Relaxed structures: Ca2LaTaO6

Hydrostatic pressure was applied to Ca2LaTaO6. The atoms and the lattice relaxed at each pressure.

Ca2LaTaO6 (R-3), relaxed in OFR2 (VASP):
{"group": "R-3", "cell": {"a": 5.902, "c": 14.193}, "sites": [["Ca", "6c", 0, 0, 0.2789], ["La", "3a", 0, 0, 0], ["O", "18f", 0.0238, 0.2833, 0.5844], ["Ta", "3b", 0, 0, 0.5]]}

Ca2LaTaO6 (R-3), relaxed in r2SCAN+SOC (our DFT code):
{"group": "R-3", "cell": {"a": 5.925, "c": 14.252}, "sites": [["Ca", "6c", 0, 0, 0.2791], ["La", "3a", 0, 0, 0], ["O", "18f", 0.0226, 0.2813, 0.5839], ["Ta", "3b", 0, 0, 0.5]]}

Ca2LaTaO6 (R-3), relaxed in optB88-vdW (CP2K):
{"group": "R-3", "cell": {"a": 5.949, "c": 14.256}, "sites": [["Ca", "6c", 0, 0, 0.2771], ["La", "3a", 0, 0, 0], ["O", "18f", 0.0234, 0.2814, 0.5835], ["Ta", "3b", 0, 0, 0.5]]}

Ca2LaTaO6 (R-3), at 5 GPa, relaxed in r2SCAN (our DFT code):
{"group": "R-3", "cell": {"a": 5.873, "c": 14.014}, "sites": [["Ca", "6c", 0, 0, 0.2768], ["La", "3a", 0, 0, 0], ["O", "18f", 0.0216, 0.2827, 0.5841], ["Ta", "3b", 0, 0, 0.5]]}

Ca2LaTaO6 (R-3), at 5 GPa, relaxed in PBEsol (our DFT code):
{"group": "R-3", "cell": {"a": 5.842, "c": 13.947}, "sites": [["Ca", "6c", 0, 0, 0.2774], ["La", "3a", 0, 0, 0], ["O", "18f", 0.0215, 0.2837, 0.5845], ["Ta", "3b", 0, 0, 0.5]]}

Ca2LaTaO6 (R-3), at 5 GPa, relaxed in WC (GPAW):
{"group": "R-3", "cell": {"a": 5.854, "c": 13.966}, "sites": [["Ca", "6c", 0, 0, 0.2773], ["La", "3a", 0, 0, 0], ["O", "18f", 0.0218, 0.2838, 0.5846], ["Ta", "3b", 0, 0, 0.5]]}

Ca2LaTaO6 (R-3), at 5 GPa, relaxed in OFR2 (VASP):
{"group": "R-3", "cell": {"a": 5.851, "c": 13.946}, "sites": [["Ca", "6c", 0, 0, 0.2764], ["La", "3a", 0, 0, 0], ["O", "18f", 0.0227, 0.2846, 0.5845], ["Ta", "3b", 0, 0, 0.5]]}

Ca2LaTaO6 (R-3), at 5 GPa, relaxed in r2SCAN+SOC (our DFT code):
{"group": "R-3", "cell": {"a": 5.872, "c": 14.009}, "sites": [["Ca", "6c", 0, 0, 0.2768], ["La", "3a", 0, 0, 0], ["O", "18f", 0.0216, 0.2827, 0.584], ["Ta", "3b", 0, 0, 0.5]]}

Ca2LaTaO6 (R-3), at 5 GPa, relaxed in HSE06 (VASP):
{"group": "R-3", "cell": {"a": 5.865, "c": 14.052}, "sites": [["Ca", "6c", 0, 0, 0.277], ["La", "3a", 0, 0, 0], ["O", "18f", 0.024, 0.2838, 0.5838], ["Ta", "3b", 0, 0, 0.5]]}

Ca2LaTaO6 (R-3), at 5 GPa, relaxed in optB88-vdW (CP2K):
{"group": "R-3", "cell": {"a": 5.894, "c": 14.009}, "sites": [["Ca", "6c", 0, 0, 0.2748], ["La", "3a", 0, 0, 0], ["O", "18f", 0.0223, 0.2826, 0.5836], ["Ta", "3b", 0, 0, 0.5]]}

Ca2LaTaO6 (R-3), at 10 GPa, relaxed in r2SCAN (our DFT code):
{"group": "R-3", "cell": {"a": 5.83, "c": 13.782}, "sites": [["Ca", "6c", 0, 0, 0.2746], ["La", "3a", 0, 0, 0], ["O", "18f", 0.0208, 0.2838, 0.5842], ["Ta", "3b", 0, 0, 0.5]]}

Ca2LaTaO6 (R-3), at 10 GPa, relaxed in PBEsol (our DFT code):
{"group": "R-3", "cell": {"a": 5.8, "c": 13.709}, "sites": [["Ca", "6c", 0, 0, 0.2751], ["La", "3a", 0, 0, 0], ["O", "18f", 0.0206, 0.2847, 0.5847], ["Ta", "3b", 0, 0, 0.5]]}

Ca2LaTaO6 (R-3), at 10 GPa, relaxed in WC (GPAW):
{"group": "R-3", "cell": {"a": 5.812, "c": 13.728}, "sites": [["Ca", "6c", 0, 0, 0.275], ["La", "3a", 0, 0, 0], ["O", "18f", 0.0209, 0.2848, 0.5848], ["Ta", "3b", 0, 0, 0.5]]}

Ca2LaTaO6 (R-3), at 10 GPa, relaxed in OFR2 (VASP):
{"group": "R-3", "cell": {"a": 5.81, "c": 13.707}, "sites": [["Ca", "6c", 0, 0, 0.2741], ["La", "3a", 0, 0, 0], ["O", "18f", 0.0219, 0.2857, 0.5847], ["Ta", "3b", 0, 0, 0.5]]}

Ca2LaTaO6 (R-3), at 10 GPa, relaxed in r2SCAN+SOC (our DFT code):
{"group": "R-3", "cell": {"a": 5.829, "c": 13.778}, "sites": [["Ca", "6c", 0, 0, 0.2745], ["La", "3a", 0, 0, 0], ["O", "18f", 0.0208, 0.2838, 0.5842], ["Ta", "3b", 0, 0, 0.5]]}

Ca2LaTaO6 (R-3), at 10 GPa, relaxed in HSE06 (VASP):
{"group": "R-3", "cell": {"a": 5.821, "c": 13.83}, "sites": [["Ca", "6c", 0, 0, 0.2748], ["La", "3a", 0, 0, 0], ["O", "18f", 0.0231, 0.2849, 0.5839], ["Ta", "3b", 0, 0, 0.5]]}

Ca2LaTaO6 (R-3), at 10 GPa, relaxed in optB88-vdW (CP2K):
{"group": "R-3", "cell": {"a": 5.85, "c": 13.777}, "sites": [["Ca", "6c", 0, 0, 0.2727], ["La", "3a", 0, 0, 0], ["O", "18f", 0.0219, 0.2838, 0.5838], ["Ta", "3b", 0, 0, 0.5]]}

Ca2LaTaO6 (R-3), at 20 GPa, relaxed in r2SCAN (our DFT code):
{"group": "R-3", "cell": {"a": 5.766, "c": 13.342}, "sites": [["Ca", "6c", 0, 0, 0.2702], ["La", "3a", 0, 0, 0], ["O", "18f", 0.0194, 0.2853, 0.5847], ["Ta", "3b", 0, 0, 0.5]]}

Ca2LaTaO6 (R-3), at 20 GPa, relaxed in PBEsol (our DFT code):
{"group": "R-3", "cell": {"a": 5.738, "c": 13.255}, "sites": [["Ca", "6c", 0, 0, 0.2705], ["La", "3a", 0, 0, 0], ["O", "18f", 0.019, 0.2861, 0.5853], ["Ta", "3b", 0, 0, 0.5]]}

Ca2LaTaO6 (R-3), at 20 GPa, relaxed in WC (GPAW):
{"group": "R-3", "cell": {"a": 5.75, "c": 13.272}, "sites": [["Ca", "6c", 0, 0, 0.2705], ["La", "3a", 0, 0, 0], ["O", "18f", 0.0193, 0.2862, 0.5853], ["Ta", "3b", 0, 0, 0.5]]}

Ca2LaTaO6 (R-3), at 20 GPa, relaxed in OFR2 (VASP):
{"group": "R-3", "cell": {"a": 5.748, "c": 13.252}, "sites": [["Ca", "6c", 0, 0, 0.2695], ["La", "3a", 0, 0, 0], ["O", "18f", 0.0204, 0.2871, 0.5853], ["Ta", "3b", 0, 0, 0.5]]}

Ca2LaTaO6 (R-3), at 20 GPa, relaxed in r2SCAN+SOC (our DFT code):
{"group": "R-3", "cell": {"a": 5.765, "c": 13.338}, "sites": [["Ca", "6c", 0, 0, 0.2702], ["La", "3a", 0, 0, 0], ["O", "18f", 0.0194, 0.2853, 0.5847], ["Ta", "3b", 0, 0, 0.5]]}

Ca2LaTaO6 (R-3), at 20 GPa, relaxed in HSE06 (VASP):
{"group": "R-3", "cell": {"a": 5.755, "c": 13.408}, "sites": [["Ca", "6c", 0, 0, 0.2707], ["La", "3a", 0, 0, 0], ["O", "18f", 0.0216, 0.2865, 0.5844], ["Ta", "3b", 0, 0, 0.5]]}

Ca2LaTaO6 (R-3), at 20 GPa, relaxed in optB88-vdW (CP2K):
{"group": "R-3", "cell": {"a": 5.782, "c": 13.34}, "sites": [["Ca", "6c", 0, 0, 0.2686], ["La", "3a", 0, 0, 0], ["O", "18f", 0.0202, 0.2851, 0.5843], ["Ta", "3b", 0, 0, 0.5]]}
